Relaxed structures: Al3PAs2

In Al3PAs2, every Al atom was replaced by Ga or In. Each began in the structure of Al3PAs2, and the atoms and the lattice relaxed within its symmetry.

Al3PAs2 (I-4m2), relaxed in optB88-vdW (Quantum ESPRESSO):
{"group": "I-4m2", "cell": {"a": 3.996, "c": 16.927}, "sites": [["Al", "2a", 0, 0, 0], ["Al", "4e", 0, 0, 0.3294], ["As", "4f", 0, 0.5, 0.0853], ["P", "2d", 0, 0.5, 0.75]]}

Ga3PAs2 (I-4m2), relaxed in PBE (VASP):
{"group": "I-4m2", "cell": {"a": 4.009, "c": 16.969}, "sites": [["As", "4f", 0, 0.5, 0.0854], ["Ga", "2a", 0, 0, 0], ["Ga", "4e", 0, 0, 0.3292], ["P", "2d", 0, 0.5, 0.75]]}

In3PAs2 (I-4m2), relaxed in PBE (VASP):
{"group": "I-4m2", "cell": {"a": 4.326, "c": 18.308}, "sites": [["As", "4f", 0, 0.5, 0.0853], ["In", "2a", 0, 0, 0], ["In", "4e", 0, 0, 0.3294], ["P", "2d", 0, 0.5, 0.75]]}

In3PAs2 (I-4m2), relaxed in optB88-vdW (Quantum ESPRESSO):
{"group": "I-4m2", "cell": {"a": 4.317, "c": 18.26}, "sites": [["As", "4f", 0, 0.5, 0.0852], ["In", "2a", 0, 0, 0], ["In", "4e", 0, 0, 0.3296], ["P", "2d", 0, 0.5, 0.75]]}

Ga3PAs2 (I-4m2), held on the lattice of Al3PAs2, relaxed in PBE (VASP):
{"group": "I-4m2", "cell": {"a": 4.001, "c": 16.944}, "sites": [["As", "4f", 0, 0.5, 0.0854], ["Ga", "2a", 0, 0, 0], ["Ga", "4e", 0, 0, 0.3292], ["P", "2d", 0, 0.5, 0.75]]}
